Relaxed structures from a DFT study of interstitial Ag in AlN (P63mc)

They can include metastable forms and reference structures, such as a clean host or a free molecule. Learned potentials proposed many of the starting structures, and made any amorphous part.

A periodic cell (AgAl32N32, net moment 1 μB), relaxed in HSE06:
65
Lattice="7.7677 2.6908 -4.9791 -1.5535 8.0724 -4.9791 7.7677 2.6908 4.9791" pbc="T T T"
N 7.625 9.88 -8.301
N 4.646 9.862 -8.028
Al 6.218 8.968 -7.466
Al 3.1 9.026 -7.423
Ag 9.279 9.788 -6.455
N 4.745 6.201 -5.568
N 3.081 9.029 -5.567
N 7.79 6.293 -5.543
N 6.191 8.964 -5.521
N 10.864 11.594 -5.507
Al 3.217 7.208 -5.214
Al 7.739 4.489 -4.959
Al 4.672 4.442 -4.938
Al 6.226 7.16 -4.949
Al 4.625 9.865 -4.949
Al 12.399 12.536 -4.938
Al 9.308 7.106 -4.789
Al 10.963 9.844 -4.69
Al 7.622 9.858 -4.682
N 9.29 8.92 -4.578
Al 1.538 6.201 -3.529
N 1.546 4.367 -3.276
N 3.217 7.177 -3.327
N 10.858 4.447 -3.083
N 7.723 4.452 -3.068
N 6.199 7.145 -3.058
N 12.416 7.148 -3.074
N 4.61 9.858 -3.058
N 13.996 9.863 -3.055
N 4.641 4.463 -3.044
N 9.309 7.024 -2.849
N 7.63 9.905 -2.798
N 10.97 9.894 -2.803
Al 9.301 8.93 -2.63
Al 9.285 3.547 -2.526
Al 0.023 3.613 -2.485
Al 3.063 3.6 -2.489
Al 6.19 3.565 -2.46
Al 10.916 6.199 -2.455
Al 4.614 6.262 -2.489
Al 3.08 8.904 -2.52
Al 7.701 6.206 -2.449
Al 6.098 8.912 -2.437
Al 12.511 8.913 -2.44
N 1.53 0.964 -0.585
N 3.058 3.605 -0.572
N 6.181 3.57 -0.566
N 7.678 6.211 -0.587
N 10.943 6.193 -0.588
N 13.983 6.244 -0.567
N 6.112 8.898 -0.586
N 9.272 3.549 -0.524
N 4.621 6.261 -0.548
N 9.308 8.927 -0.505
Al 9.312 6.994 -0.215
Al 7.631 9.906 -0.231
Al 3.084 1.806 0.012
Al 10.861 4.434 0.041
Al 4.628 4.465 0.01
Al 7.714 4.458 0.042
Al 6.186 7.143 0.033
N 7.721 4.498 1.932
N 10.853 4.473 1.926
Al 6.198 3.567 2.518
Al 9.277 3.656 2.536

A periodic cell (AgAl32N32, charge +3, net moment 2 μB), relaxed in DD-RSH-CAM:
65
Lattice="7.7677 2.6908 -4.9791 -1.5535 8.0724 -4.9791 7.7677 2.6908 4.9791" pbc="T T T"
N 7.775 9.878 -8.048
N 4.669 9.906 -7.521
Al 3.079 8.936 -7.386
Al 6.283 8.925 -7.323
N 7.793 6.342 -5.668
N 10.845 11.63 -5.668
N 4.701 6.268 -5.554
N 9.357 8.964 -5.573
N 3.106 8.956 -5.478
N 6.25 8.951 -5.449
Al 4.698 4.479 -4.972
Al 3.147 7.135 -4.982
Al 6.248 7.122 -4.96
Al 9.329 7.172 -4.982
Al 7.834 9.843 -4.958
Al 10.895 9.884 -4.982
Al 4.67 9.804 -4.912
Ag 7.409 2.916 -4.087
N 1.614 4.515 -3.107
N 10.837 4.49 -3.085
N 3.124 7.131 -3.108
N 6.254 7.125 -3.08
N 9.321 7.16 -3.081
N 12.351 7.236 -3.062
N 7.843 9.838 -3.096
N 10.902 9.898 -3.081
N 13.971 9.92 -3.085
N 4.71 4.472 -3.037
N 4.668 9.816 -2.94
Al 0.034 3.751 -2.6
Al 2.998 8.883 -2.6
Al 6.348 8.898 -2.591
Al 3.131 3.595 -2.485
N 7.751 4.482 -2.54
Al 1.603 6.266 -2.479
Al 4.68 6.278 -2.486
Al 10.862 6.279 -2.462
Al 9.391 8.944 -2.513
Al 12.434 9.004 -2.462
Al 7.796 6.343 -2.406
Al 9.408 3.574 -2.343
Al 6.091 3.674 -2.096
Al 0.039 1.866 -0.937
Al 4.631 9.819 -0.935
N 13.958 6.307 -0.785
N 1.597 0.874 -0.679
N 6.269 8.966 -0.679
N 3.11 3.589 -0.594
N 4.675 6.298 -0.595
N 10.917 6.272 -0.575
N 9.384 8.948 -0.625
N 9.368 3.588 -0.469
N 7.792 6.31 -0.497
N 6.202 3.611 -0.225
Al 7.871 9.822 -0.078
Al 3.083 1.815 0.004
Al 10.951 4.504 0.018
Al 6.197 7.209 0.004
Al 9.39 7.185 -0.003
Al 7.84 4.531 0.067
Al 4.561 4.557 0.066
N 10.951 4.499 1.898
N 7.828 4.527 2.041
Al 6.146 3.642 2.163
Al 9.464 3.53 2.388

A periodic cell (AgAl32N32, charge +2, net moment 1 μB), relaxed in DD-RSH-CAM:
65
Lattice="7.7677 2.6908 -4.9791 -1.5535 8.0724 -4.9791 7.7677 2.6908 4.9791" pbc="T T T"
N 4.622 9.89 -7.841
N 7.817 9.883 -7.838
Al 3.053 8.945 -7.404
Al 6.219 8.957 -7.425
N 4.615 6.234 -5.57
N 7.822 6.224 -5.565
N 3.052 8.943 -5.542
N 9.39 8.943 -5.542
N 10.886 11.672 -5.529
N 6.219 8.942 -5.426
Al 6.219 6.986 -5.11
Al 4.54 9.938 -5.113
Al 7.896 9.931 -5.114
Al 4.62 4.472 -4.943
Al 7.778 4.466 -4.929
Al 3.107 7.164 -4.946
Al 9.337 7.162 -4.939
Al 10.902 9.874 -4.944
Al 0.138 7.181 -4.713
Al 12.287 12.576 -4.715
Al 6.215 8.872 -3.527
N 6.217 7.102 -3.185
N 4.618 9.885 -3.196
N 7.804 9.88 -3.195
N 1.563 4.486 -3.061
N 4.655 4.5 -3.053
N 3.124 7.185 -3.054
N 12.383 7.195 -3.081
N 10.854 9.875 -3.052
N 7.772 4.486 -3.046
N 10.879 4.495 -3.047
N 9.303 7.179 -3.048
N 13.979 9.824 -2.926
Al 0.05 3.566 -2.459
Al 3.118 3.599 -2.463
Al 4.675 6.296 -2.476
Al 7.758 6.291 -2.47
Al 10.853 6.286 -2.465
Al 3.116 8.974 -2.474
Al 9.3 8.964 -2.471
Al 12.368 8.955 -2.461
Al 9.333 3.646 -2.432
Al 6.206 3.655 -2.435
Al 1.628 6.249 -2.427
Ag 6.201 10.065 -1.571
N 3.107 3.576 -0.569
N 6.202 3.649 -0.564
N 9.329 3.643 -0.563
N 4.681 6.297 -0.567
N 7.753 6.289 -0.562
N 10.859 6.285 -0.573
N 1.56 0.847 -0.548
N 13.964 6.253 -0.545
N 9.304 8.973 -0.549
Al 3.097 1.802 0.043
Al 4.628 4.505 0.008
Al 7.768 4.499 0.022
Al 10.878 4.515 0.013
Al 9.313 7.176 0.022
Al 6.217 7.061 0.141
N 6.212 8.912 0.133
N 7.765 4.481 1.917
N 10.895 4.511 1.908
Al 6.146 3.646 2.442
Al 9.373 3.633 2.444

A periodic cell (AgAl32N32, charge +1), relaxed in DD-RSH-CAM:
65
Lattice="7.7677 2.6908 -4.9791 -1.5535 8.0724 -4.9791 7.7677 2.6908 4.9791" pbc="T T T"
N 7.713 9.862 -8.201
N 4.651 9.859 -8.029
Al 6.213 8.96 -7.458
Al 3.104 9.015 -7.412
Ag 9.278 9.831 -6.552
N 4.718 6.226 -5.542
N 7.782 6.29 -5.547
N 3.091 9.014 -5.547
N 6.203 8.964 -5.527
N 10.863 11.588 -5.53
Al 3.196 7.21 -5.165
Al 7.728 4.492 -4.967
Al 4.64 9.871 -4.955
Al 4.665 4.449 -4.937
Al 6.226 7.163 -4.946
Al 12.396 12.538 -4.94
Al 9.306 7.098 -4.807
N 9.3 8.928 -4.716
Al 10.964 9.849 -4.708
Al 7.632 9.859 -4.702
Al 1.539 6.145 -3.584
N 1.544 4.371 -3.235
N 3.123 7.161 -3.22
N 10.857 4.443 -3.066
N 7.708 4.461 -3.077
N 6.181 7.159 -3.053
N 12.415 7.154 -3.063
N 4.636 9.861 -3.062
N 13.991 9.859 -3.053
N 4.629 4.465 -3.044
N 9.302 7.044 -2.878
N 7.657 9.893 -2.83
N 10.952 9.889 -2.833
Al 9.305 8.934 -2.673
Al 0.008 3.592 -2.483
Al 3.073 3.578 -2.479
Al 6.179 3.568 -2.461
Al 9.255 3.598 -2.525
Al 7.691 6.219 -2.457
Al 10.909 6.212 -2.454
Al 4.616 6.257 -2.478
Al 3.113 8.958 -2.52
Al 6.125 8.924 -2.423
Al 12.494 8.922 -2.427
N 1.526 0.95 -0.568
N 3.063 3.594 -0.563
N 6.18 3.571 -0.568
N 7.683 6.206 -0.591
N 10.934 6.192 -0.584
N 13.973 6.247 -0.569
N 4.617 6.263 -0.552
N 6.135 8.916 -0.56
N 9.282 3.54 -0.547
N 9.306 8.915 -0.493
Al 9.309 6.972 -0.211
Al 7.647 9.911 -0.184
Al 3.086 1.797 0.021
Al 7.716 4.45 0.036
Al 10.865 4.431 0.039
Al 4.631 4.467 0.019
Al 6.187 7.14 0.034
N 7.733 4.484 1.927
N 10.857 4.461 1.926
Al 6.201 3.573 2.516
Al 9.285 3.639 2.544

A periodic cell (AgAl32N32, charge -1), relaxed in DD-RSH-CAM:
65
Lattice="7.7677 2.6908 -4.9791 -1.5535 8.0724 -4.9791 7.7677 2.6908 4.9791" pbc="T T T"
N 4.848 9.924 -8.483
N 7.759 9.865 -8.107
Al 6.153 8.998 -7.559
N 7.713 6.306 -5.604
N 4.587 6.351 -5.614
N 6.149 8.997 -5.589
N 9.219 8.954 -5.625
N 10.844 11.677 -5.566
Al 12.55 12.635 -5.342
Al 10.85 9.754 -5.236
Al 7.696 4.521 -5.002
Al 6.159 7.201 -5.036
Al 9.243 7.204 -4.994
Al 7.72 9.88 -5.023
Al 3.076 7.159 -4.82
Al 4.719 9.898 -4.739
N 3.052 8.963 -4.527
Al 10.838 11.739 -3.576
N 10.85 9.835 -3.348
N 4.625 4.492 -3.162
N 1.521 4.475 -3.113
N 7.663 4.507 -3.116
N 6.181 7.185 -3.144
N 9.238 7.249 -3.106
N 12.379 7.225 -3.117
N 7.765 9.909 -3.132
N 13.955 9.883 -3.111
N 3.083 7.046 -2.888
N 10.69 4.58 -2.841
N 4.752 9.946 -2.845
Al 3.113 3.497 -2.579
Al 6.105 3.478 -2.571
Al 3.065 8.966 -2.648
Al 9.336 9.062 -2.552
Al 12.356 9.051 -2.56
Al 9.159 3.565 -2.522
Al 1.485 6.228 -2.503
Al 4.685 6.226 -2.513
Al 7.727 6.287 -2.523
Al 10.8 6.409 -2.519
Al 6.292 8.95 -2.521
Ag 4.604 1.614 -1.47
N 9.17 3.539 -0.689
N 10.833 6.407 -0.675
N 13.929 6.399 -0.677
N 6.312 8.913 -0.689
N 1.507 0.937 -0.599
N 6.188 3.577 -0.553
N 4.71 6.239 -0.647
N 7.763 6.287 -0.629
N 9.336 9.032 -0.621
N 3.025 3.604 -0.549
Al 10.687 4.57 -0.365
Al 12.383 7.234 -0.059
Al 4.624 4.477 -0.02
Al 7.728 4.507 -0.02
Al 6.216 7.172 -0.029
Al 9.29 7.218 -0.026
Al 7.765 9.889 -0.036
Al 2.948 1.839 0.247
N 10.622 4.549 1.472
N 7.728 4.529 1.869
Al 9.309 3.638 2.405
Al 6.184 3.704 2.461
Al 7.742 6.3 2.458

A periodic cell (AgAl32N32, charge -2, net moment 1 μB), relaxed in DD-RSH-CAM:
65
Lattice="7.7677 2.6908 -4.9791 -1.5535 8.0724 -4.9791 7.7677 2.6908 4.9791" pbc="T T T"
N 4.788 10.006 -8.526
N 7.693 9.861 -8.079
Al 6.016 9.005 -7.499
Ag 3.013 8.926 -6.509
N 4.588 6.338 -5.564
N 7.715 6.318 -5.594
N 9.204 8.956 -5.634
N 10.848 11.687 -5.607
N 6.184 9.006 -5.532
Al 12.558 12.675 -5.391
Al 10.856 9.735 -5.302
Al 7.676 4.539 -4.979
Al -0.029 7.206 -4.982
Al 6.166 7.217 -5.017
Al 9.249 7.218 -4.987
Al 7.731 9.9 -5.002
Al 4.648 9.882 -4.844
Al 3.07 7.126 -4.732
N 3.05 8.967 -4.447
Al 10.839 11.777 -3.674
N 10.862 9.764 -3.444
N 1.508 4.487 -3.103
N 4.622 4.461 -3.124
N 7.648 4.537 -3.091
N 6.183 7.193 -3.129
N 12.404 7.236 -3.13
N 9.238 7.274 -3.101
N 7.784 9.933 -3.122
N 13.953 9.892 -3.107
N 4.756 9.969 -2.853
N 10.684 4.606 -2.846
N 3.074 7.028 -2.826
Al 3.08 3.529 -2.561
Al 3.07 8.994 -2.623
Al 12.35 9.078 -2.551
Al 6.132 3.503 -2.545
Al 9.159 3.58 -2.543
Al 1.431 6.236 -2.495
Al 4.702 6.217 -2.505
Al 7.735 6.311 -2.508
Al 10.809 6.433 -2.547
Al 6.294 8.983 -2.545
Al 9.354 9.118 -2.53
N 9.182 3.555 -0.696
N 4.738 6.238 -0.661
N 13.92 6.436 -0.699
N 10.835 6.45 -0.706
N 6.303 8.922 -0.695
N 3.039 3.612 -0.58
N 6.184 3.578 -0.58
N 7.766 6.288 -0.616
N 9.322 9.021 -0.564
N 1.447 0.942 -0.518
Al 10.686 4.613 -0.427
Al 4.633 4.482 -0.028
Al 7.739 4.5 -0.006
Al 6.219 7.184 -0.023
Al 9.288 7.214 -0.015
Al 12.381 7.222 -0.045
Al 3.003 1.826 0.15
N 10.689 4.653 1.41
N 7.79 4.528 1.879
Al 6.218 3.719 2.44
Al 9.473 3.649 2.473
Al 7.738 6.298 2.465

A periodic cell (AgAl32N32, charge -3, net moment 2 μB), relaxed in DD-RSH-CAM:
65
Lattice="7.7677 2.6908 -4.9791 -1.5535 8.0724 -4.9791 7.7677 2.6908 4.9791" pbc="T T T"
N 4.788 9.956 -8.536
N 7.692 9.85 -8.082
Al 6.029 8.99 -7.512
Ag 2.993 9.065 -6.525
N 9.183 8.961 -5.669
N 7.716 6.317 -5.574
N 10.854 11.679 -5.643
N 4.609 6.318 -5.544
N 6.164 9.008 -5.539
Al 10.857 9.722 -5.383
Al 12.554 12.657 -5.397
Al 7.665 4.532 -4.957
Al -0.028 7.198 -4.977
Al 6.163 7.213 -5.012
Al 9.235 7.252 -4.958
Al 7.725 9.901 -5.014
Al 3.067 7.183 -4.832
Al 4.647 9.915 -4.826
N 3.043 9.018 -4.451
Al 10.817 11.709 -3.7
N 10.863 9.733 -3.542
N 1.545 4.446 -3.077
N 4.618 4.457 -3.133
N 7.615 4.518 -3.074
N 6.19 7.197 -3.129
N 9.222 7.302 -3.074
N 12.408 7.265 -3.102
N 7.781 9.931 -3.131
N 13.969 9.882 -3.106
N 3.076 7.045 -2.855
N 10.666 4.613 -2.824
N 4.767 9.972 -2.846
Al 9.135 3.572 -2.553
Al 10.802 6.458 -2.552
Al 3.072 8.996 -2.636
Al 3.159 3.42 -2.507
Al 6.059 3.429 -2.495
Al -0.008 3.602 -2.495
Al 1.447 6.216 -2.531
Al 4.7 6.21 -2.544
Al 7.734 6.304 -2.496
Al 6.304 8.98 -2.545
Al 12.327 9.133 -2.53
Al 9.383 9.184 -2.498
N 9.165 3.545 -0.714
N 4.756 6.239 -0.698
N 10.841 6.447 -0.713
N 13.925 6.418 -0.692
N 6.309 8.916 -0.701
N 7.777 6.283 -0.604
N 1.448 0.943 -0.5
N 6.198 3.614 -0.514
N 3.021 3.671 -0.496
Al 10.687 4.6 -0.485
N 9.302 8.987 -0.523
Al 4.634 4.511 0.003
Al 7.756 4.506 0.016
Al 6.225 7.178 -0.027
Al 9.306 7.191 0.016
Al 12.384 7.21 -0.036
Al 2.992 1.869 0.16
N 10.673 4.607 1.343
N 7.804 4.526 1.903
Al 6.22 3.728 2.447
Al 9.49 3.643 2.47

A periodic cell (AgAl32N32, net moment 1 μB), relaxed in DD-RSH-CAM:
65
Lattice="7.7677 2.6908 -4.9791 -1.5535 8.0724 -4.9791 7.7677 2.6908 4.9791" pbc="T T T"
N 7.629 9.886 -8.294
N 4.645 9.866 -8.027
Al 6.22 8.97 -7.467
Al 3.103 9.026 -7.419
Ag 9.279 9.803 -6.46
N 4.743 6.208 -5.568
N 3.083 9.033 -5.566
N 7.789 6.296 -5.541
N 6.193 8.968 -5.517
N 10.862 11.595 -5.51
Al 3.218 7.214 -5.204
Al 7.738 4.493 -4.959
Al 4.627 9.87 -4.95
Al 4.671 4.446 -4.942
Al 6.227 7.163 -4.947
Al 12.398 12.54 -4.938
Al 9.307 7.118 -4.793
Al 10.958 9.845 -4.692
Al 7.629 9.859 -4.684
N 9.291 8.928 -4.569
Al 1.541 6.2 -3.515
N 1.546 4.365 -3.278
N 3.215 7.186 -3.32
N 10.859 4.45 -3.08
N 7.722 4.458 -3.068
N 6.197 7.152 -3.056
N 12.417 7.153 -3.072
N 4.616 9.862 -3.059
N 13.996 9.864 -3.057
N 4.64 4.465 -3.047
N 9.308 7.025 -2.856
N 7.631 9.909 -2.806
N 10.97 9.897 -2.81
Al 9.302 8.932 -2.635
Al 0.023 3.616 -2.486
Al 3.063 3.603 -2.488
Al 6.189 3.57 -2.461
Al 9.28 3.556 -2.533
Al 7.701 6.213 -2.45
Al 10.913 6.205 -2.456
Al 4.613 6.264 -2.49
Al 3.087 8.915 -2.527
Al 6.104 8.919 -2.432
Al 12.509 8.919 -2.437
N 1.528 0.967 -0.584
N 3.06 3.606 -0.568
N 6.182 3.574 -0.566
N 7.682 6.214 -0.591
N 10.94 6.196 -0.591
N 13.982 6.249 -0.568
N 6.113 8.904 -0.585
N 9.275 3.549 -0.528
N 4.621 6.266 -0.544
N 9.308 8.93 -0.484
Al 9.312 6.996 -0.206
Al 7.629 9.911 -0.22
Al 3.083 1.807 0.013
Al 10.863 4.438 0.042
Al 4.629 4.47 0.012
Al 7.716 4.462 0.041
Al 6.189 7.146 0.03
N 7.723 4.499 1.932
N 10.856 4.473 1.928
Al 6.2 3.571 2.517
Al 9.278 3.656 2.538

A periodic cell (AgAl32N32, charge -3), relaxed in DD-RSH-CAM:
65
Lattice="7.7677 2.6908 -4.9791 -1.5535 8.0724 -4.9791 7.7677 2.6908 4.9791" pbc="T T T"
N 4.83 10.008 -8.674
N 7.684 9.811 -8.048
Al 5.942 9.02 -7.469
Ag 3.035 9.084 -6.584
N 10.864 11.66 -5.669
N 4.588 6.347 -5.554
N 7.717 6.305 -5.569
N 9.231 8.969 -5.603
Al 12.579 12.671 -5.524
N 6.231 8.985 -5.45
Al 10.859 9.76 -5.238
Al 6.173 7.201 -4.987
Al 9.236 7.228 -4.964
Al 7.753 9.921 -4.983
Al 7.636 4.515 -4.942
Al -0.058 7.174 -4.949
Al 4.658 9.887 -4.904
Al 3.066 7.132 -4.747
N 3.038 8.957 -4.505
Al 10.86 11.883 -3.768
N 10.854 9.858 -3.348
N 4.611 4.43 -3.107
N 1.531 4.461 -3.077
N 7.609 4.522 -3.058
N 6.171 7.165 -3.108
N 9.214 7.284 -3.083
N 12.398 7.27 -3.11
N 13.95 9.895 -3.086
N 7.808 9.964 -3.099
N 3.071 7.015 -2.86
N 10.689 4.592 -2.825
N 4.751 9.964 -2.844
Al 3.07 8.97 -2.671
Al 9.135 3.552 -2.585
Al 10.806 6.441 -2.581
Al 6.313 8.975 -2.583
Al 3.114 3.395 -2.514
Al 6.092 3.403 -2.503
Al -0.018 3.606 -2.492
Al 1.445 6.215 -2.474
Al 4.681 6.189 -2.49
Al 7.719 6.292 -2.48
Al 9.34 9.109 -2.505
Al 12.355 9.09 -2.52
N 9.159 3.538 -0.737
N 10.829 6.473 -0.744
N 13.9 6.455 -0.735
N 6.327 8.89 -0.74
Al 10.683 4.602 -0.574
N 4.718 6.256 -0.636
N 7.774 6.294 -0.591
N 9.321 9.03 -0.558
N 6.195 3.632 -0.496
N 3.033 3.67 -0.486
N 1.381 0.893 -0.414
Al 4.634 4.506 0.004
Al 7.767 4.507 0.016
Al 6.219 7.188 -0.01
Al 9.305 7.208 0.007
Al 12.369 7.209 -0.037
Al 2.97 1.82 0.061
N 10.702 4.632 1.247
N 7.823 4.534 1.899
Al 6.226 3.738 2.41
Al 9.556 3.696 2.501

A periodic cell (AgAl32N32, charge -3), relaxed in HSE06:
65
Lattice="7.7677 2.6908 -4.9791 -1.5535 8.0724 -4.9791 7.7677 2.6908 4.9791" pbc="T T T"
N 4.838 10.015 -8.675
N 7.675 9.803 -8.046
Al 5.93 9.018 -7.458
Ag 3.035 9.081 -6.581
N 10.865 11.663 -5.678
N 4.587 6.344 -5.551
N 7.717 6.304 -5.568
N 9.23 8.969 -5.6
Al 12.579 12.673 -5.53
N 6.235 8.985 -5.449
Al 10.86 9.765 -5.242
Al 6.171 7.2 -4.989
Al 9.234 7.227 -4.963
Al 7.755 9.925 -4.979
Al 7.633 4.516 -4.94
Al -0.06 7.171 -4.948
Al 4.656 9.883 -4.912
Al 3.065 7.128 -4.747
N 3.036 8.956 -4.506
Al 10.86 11.896 -3.774
N 10.855 9.863 -3.352
N 4.612 4.427 -3.104
N 1.538 4.455 -3.073
N 7.6 4.52 -3.055
N 6.17 7.164 -3.108
N 9.21 7.287 -3.081
N 12.401 7.275 -3.116
N 13.95 9.896 -3.081
N 7.811 9.967 -3.096
N 3.07 7.013 -2.857
N 4.751 9.965 -2.851
N 10.685 4.594 -2.832
Al 3.068 8.972 -2.672
Al 9.132 3.549 -2.594
Al 10.807 6.444 -2.588
Al 6.315 8.976 -2.589
Al 3.118 3.391 -2.508
Al 6.088 3.396 -2.496
Al -0.017 3.605 -2.49
Al 1.441 6.212 -2.473
Al 4.682 6.187 -2.489
Al 7.718 6.292 -2.477
Al 9.346 9.114 -2.498
Al 12.352 9.094 -2.515
N 9.161 3.538 -0.742
N 10.829 6.476 -0.748
N 13.897 6.458 -0.737
N 6.325 8.886 -0.742
Al 10.686 4.604 -0.58
N 4.721 6.258 -0.633
N 7.774 6.292 -0.587
N 9.317 9.027 -0.554
N 6.198 3.63 -0.498
N 3.031 3.668 -0.49
N 1.377 0.892 -0.413
Al 4.633 4.504 -0.002
Al 7.771 4.504 0.018
Al 6.221 7.188 -0.004
Al 9.306 7.207 0.011
Al 12.367 7.209 -0.033
Al 2.97 1.818 0.051
N 10.693 4.639 1.245
N 7.836 4.53 1.903
Al 6.229 3.74 2.404
Al 9.571 3.695 2.513

A periodic cell (AgAl32N32, net moment 1 μB), relaxed in HSE06:
65
Lattice="7.7677 2.6908 -4.9791 -1.5535 8.0724 -4.9791 7.7677 2.6908 4.9791" pbc="T T T"
N 4.779 9.874 -8.31
N 7.753 9.842 -8.037
Al 6.169 8.954 -7.467
N 4.612 6.299 -5.55
N 9.233 8.907 -5.567
N 7.733 6.264 -5.544
N 6.174 8.957 -5.526
N 10.862 11.622 -5.467
Al 10.866 9.688 -5.188
Al 12.541 12.595 -5.217
Al 4.636 4.501 -4.964
Al 6.182 7.161 -4.969
Al 7.731 4.488 -4.948
Al 0.014 7.164 -4.949
Al 9.265 7.155 -4.936
Al 7.74 9.837 -4.947
Al 3.094 7.11 -4.788
Al 4.743 9.848 -4.698
N 3.075 8.922 -4.57
Al 10.864 11.59 -3.507
N 10.868 9.751 -3.275
N 1.515 4.453 -3.066
N 4.644 4.455 -3.08
N 7.715 4.476 -3.057
N 6.204 7.154 -3.074
N 12.408 7.166 -3.053
N 7.782 9.865 -3.056
N 9.273 7.191 -3.045
N 13.963 9.846 -3.044
N 10.738 4.528 -2.805
N 3.094 7.025 -2.848
N 4.754 9.897 -2.81
Al 3.086 8.932 -2.625
Al 3.076 3.546 -2.527
Al 6.183 3.523 -2.52
Al -0.022 3.571 -2.459
Al 4.703 6.207 -2.454
Al 7.751 6.258 -2.462
Al 9.345 8.999 -2.484
Al 12.385 8.986 -2.489
Al 9.208 3.536 -2.434
Al 1.486 6.209 -2.449
Al 10.831 6.35 -2.443
Al 6.296 8.918 -2.44
Ag 4.618 1.718 -1.483
N 9.218 3.52 -0.585
N 4.729 6.198 -0.587
N 7.771 6.25 -0.568
N 13.955 6.345 -0.588
N 10.851 6.352 -0.585
N 6.3 8.895 -0.589
N 9.344 8.987 -0.564
N 1.529 0.896 -0.54
N 6.206 3.53 -0.528
N 3.055 3.557 -0.525
Al 10.736 4.531 -0.231
Al 4.648 4.438 0.04
Al 7.741 4.471 0.043
Al 6.227 7.136 0.041
Al 9.294 7.185 0.022
Al 2.967 1.79 0.29
N 10.729 4.501 1.655
N 7.754 4.485 1.932
Al 6.208 3.647 2.536
Al 9.326 3.589 2.494

A periodic cell (AgAl32N32, charge +1), relaxed in DD-RSH-CAM:
65
Lattice="7.7677 2.6908 -4.9791 -1.5535 8.0724 -4.9791 7.7677 2.6908 4.9791" pbc="T T T"
N 4.551 9.892 -7.817
N 7.845 9.885 -7.818
Al 6.198 8.932 -7.658
Al 3.019 8.924 -7.401
N 4.576 6.207 -5.568
N 7.822 6.193 -5.566
N 3.026 8.918 -5.539
N 6.199 8.918 -5.46
N 9.379 8.916 -5.542
N 10.864 11.655 -5.527
Al 6.2 6.976 -5.183
Al 4.539 9.909 -5.162
Al 7.858 9.901 -5.164
Al 7.759 4.433 -4.939
Al 3.08 7.142 -4.943
Al 9.322 7.138 -4.939
Al 10.886 9.855 -4.946
Al 0.089 7.157 -4.713
Al 12.296 12.55 -4.71
Al 6.197 8.838 -3.573
N 6.202 7.062 -3.232
N 4.6 9.864 -3.224
N 7.787 9.853 -3.223
N 1.542 4.463 -3.065
N 4.626 4.483 -3.05
N 3.117 7.167 -3.051
N 12.371 7.153 -3.076
N 10.84 9.849 -3.052
N 7.753 4.46 -3.05
N 10.865 4.479 -3.049
N 9.29 7.155 -3.046
N 13.963 9.734 -2.885
Al 0.034 3.522 -2.456
Al 3.094 3.572 -2.463
Al 4.669 6.281 -2.481
Al 7.732 6.27 -2.481
Al 10.84 6.261 -2.461
Al 9.276 8.946 -2.476
Al 12.353 8.913 -2.455
Al 3.106 8.959 -2.479
Al 6.179 3.637 -2.436
Al 9.32 3.629 -2.433
Al 1.619 6.23 -2.427
Ag 6.174 9.839 -1.571
N 3.097 3.558 -0.569
N 6.187 3.639 -0.568
N 9.306 3.631 -0.568
N 4.672 6.288 -0.566
N 7.725 6.28 -0.566
N 10.84 6.262 -0.568
N 1.542 0.828 -0.549
N 13.941 6.236 -0.546
N 9.281 8.953 -0.55
Al 3.074 1.778 0.04
Al 4.621 4.49 0.012
Al 7.747 4.487 0.022
Al 10.855 4.489 0.022
Al 12.375 7.141 0.038
Al 9.29 7.157 0.017
Al 6.2 7.095 0.166
N 6.193 8.923 0.266
N 7.75 4.444 1.914
N 10.85 4.479 1.916
Al 6.149 3.597 2.455
Al 9.328 3.577 2.46

A periodic cell (AgAl32N32, charge +2, atomic moments summing to 0.8 μB), relaxed in r2SCAN:
65
Lattice="7.7677 2.6908 -4.9791 -1.5535 8.0724 -4.9791 7.7677 2.6908 4.9791" pbc="T T T"
N 7.725 9.892 -8.184
N 4.672 9.877 -8.025
Al 3.123 9.036 -7.411
Al 6.229 8.978 -7.447
Ag 9.302 10.003 -6.538
N 4.731 6.249 -5.535
N 7.789 6.3 -5.549
N 3.111 9.025 -5.54
N 6.223 8.983 -5.526
N 10.884 11.612 -5.525
Al 3.225 7.234 -5.13
Al 7.737 4.507 -4.972
Al 4.661 9.898 -4.964
Al 4.68 4.468 -4.937
Al 9.323 7.09 -4.853
Al 6.242 7.185 -4.943
Al 12.418 12.565 -4.932
N 9.321 8.932 -4.806
Al 7.635 9.876 -4.703
Al 11.003 9.869 -4.702
Al 1.551 6.173 -3.528
N 1.559 4.398 -3.199
N 3.142 7.191 -3.196
N 7.722 4.503 -3.082
N 10.871 4.48 -3.063
N 6.19 7.184 -3.051
N 12.439 7.179 -3.063
N 4.674 9.893 -3.07
N 4.647 4.491 -3.046
N 14.005 9.881 -3.05
N 9.319 7.125 -2.923
N 7.712 9.896 -2.838
N 10.942 9.894 -2.836
Al 0.017 3.606 -2.475
Al 3.1 3.601 -2.472
Al 6.195 3.593 -2.465
Al 9.256 3.645 -2.533
Al 4.635 6.275 -2.465
Al 7.705 6.262 -2.469
Al 10.929 6.254 -2.464
Al 3.153 9.013 -2.525
Al 9.328 8.965 -2.49
Al 6.148 8.944 -2.42
Al 12.511 8.94 -2.424
N 1.545 0.965 -0.564
N 3.09 3.605 -0.566
N 6.199 3.596 -0.573
N 7.715 6.232 -0.597
N 10.935 6.223 -0.59
N 13.984 6.265 -0.57
N 6.158 8.94 -0.557
N 9.305 3.559 -0.547
N 4.641 6.282 -0.547
N 9.323 8.937 -0.463
Al 9.325 6.986 -0.152
Al 7.654 9.937 -0.151
Al 3.107 1.816 0.021
Al 4.652 4.485 0.02
Al 7.729 4.47 0.036
Al 10.887 4.464 0.048
Al 6.208 7.163 0.038
N 7.76 4.503 1.924
N 10.879 4.487 1.932
Al 6.224 3.6 2.516
Al 9.311 3.661 2.542
